Crystal record: MgZn3Si4As8 (P1)

This crystal was modelled from MgSiN2 (Pna21) by replacing N by As, then replacing 75% of the Mg by Zn in an ordered pattern.

r2SCAN: meta-GGA DFT (our DFT code), gave the structure
HSE06: hybrid DFT (our DFT code), at the r2SCAN geometry
PBEsol: plane-wave DFT (our DFT code), relaxed for itself

Computing times, on virtual CPUs of a shared AMD EPYC server
Method | k-points | One run
r2SCAN (our DFT code) | 4×3×4 | 2.4 min on 1 CPU
PBEsol (our DFT code) | 4×3×4 | 1.6 min on 1 CPU
mTASK (VASP) | 4×3×4 | not given
HSE06 (our DFT code) | 2×2×2 | 69 s on 1 CPU
One run is the wall time to compute the 16-atom cell from scratch, at fixed geometry with those k-points, plus any analysis of its bands, orbitals and charges, which differs between methods.

The crystal is triclinic (P1). Its primitive cell in fractional coordinates:
a, b, c = 6.778, 7.984, 6.503 Å; α, β, γ = 90.07°, 90.1°, 89.97°
As 0.0765 0.6119 0.3764
As 0.9288 0.3795 0.8772
As 0.4297 0.1201 0.8772
As 0.5537 0.8813 0.376
As 0.0982 0.1391 0.3906
As 0.9068 0.868 0.9089
As 0.4077 0.6291 0.8928
As 0.596 0.3706 0.3921
Zn 0.0912 0.1257 0.0122
Zn 0.4115 0.6202 0.5144
Zn 0.5901 0.376 0.0126
Mg 0.9099 0.8776 0.5118
Si 0.0767 0.6229 0.0128
Si 0.9263 0.374 0.5105
Si 0.425 0.1307 0.5103
Si 0.5719 0.8734 0.0126

Property | r2SCAN | HSE06 | PBEsol
Band gap (eV) | 1.40 | 1.75 | 0.99
Formation energy (eV/atom) | −0.303 | n/a | −0.187
Volume per atom (Å³) | 21.99 | n/a | 21.81
Mean static permittivity | 12.0 | n/a | n/a
Bulk modulus (GPa) | n/a | n/a | 71

In r2SCAN the gap is indirect; the valence edge is mainly As p; the conduction edge is mainly As p, Si p and Si s.

At 0 K, r2SCAN finds no imaginary vibration at the zone centre. Its r2SCAN energy of mixing from MgSiAs2 and ZnSiAs2 in the Pna21 structure is +7 meV/atom.